Relaxed structures: AgCuCl2

Biaxial strain was applied to AgCuCl2 in the (0001) plane. Positive strain is tensile. Indices refer to the conventional cell of the ordered crystal (P3m1). The atoms and the rest of the lattice relaxed, so that the only stress is the imposed one.

AgCuCl2 (P3m1), +1.2% biaxial strain in the (0001) plane, relaxed in PBE (GPAW):
{"group": "P3m1", "cell": {"a": 3.993, "c": 6.839}, "sites": [["Ag", "1b", "1/3", "2/3", 0.1452], ["Cl", "1a", 0, 0, 0.9627], ["Cl", "1b", "1/3", "2/3", 0.5206], ["Cu", "1a", 0, 0, 0.6215]]}

AgCuCl2 (P3m1), +2.4% biaxial strain in the (0001) plane, relaxed in PBE (GPAW):
{"group": "P3m1", "cell": {"a": 4.04, "c": 6.759}, "sites": [["Ag", "1b", "1/3", "2/3", 0.1419], ["Cl", "1a", 0, 0, 0.9658], ["Cl", "1b", "1/3", "2/3", 0.5234], ["Cu", "1a", 0, 0, 0.6189]]}

AgCuCl2 (P3m1), +3.6% biaxial strain in the (0001) plane, relaxed in PBE (GPAW):
{"group": "P3m1", "cell": {"a": 4.088, "c": 6.682}, "sites": [["Ag", "1b", "1/3", "2/3", 0.1384], ["Cl", "1a", 0, 0, 0.9688], ["Cl", "1b", "1/3", "2/3", 0.5259], ["Cu", "1a", 0, 0, 0.6169]]}

AgCuCl2 (P3m1), +3.6% biaxial strain in the (0001) plane, other dimensions held, relaxed in PBE (GPAW):
{"group": "P3m1", "cell": {"a": 4.088, "c": 6.921}, "sites": [["Ag", "1b", "1/3", "2/3", 0.141], ["Cl", "1a", 0, 0, 0.9645], ["Cl", "1b", "1/3", "2/3", 0.5201], ["Cu", "1a", 0, 0, 0.6244]]}
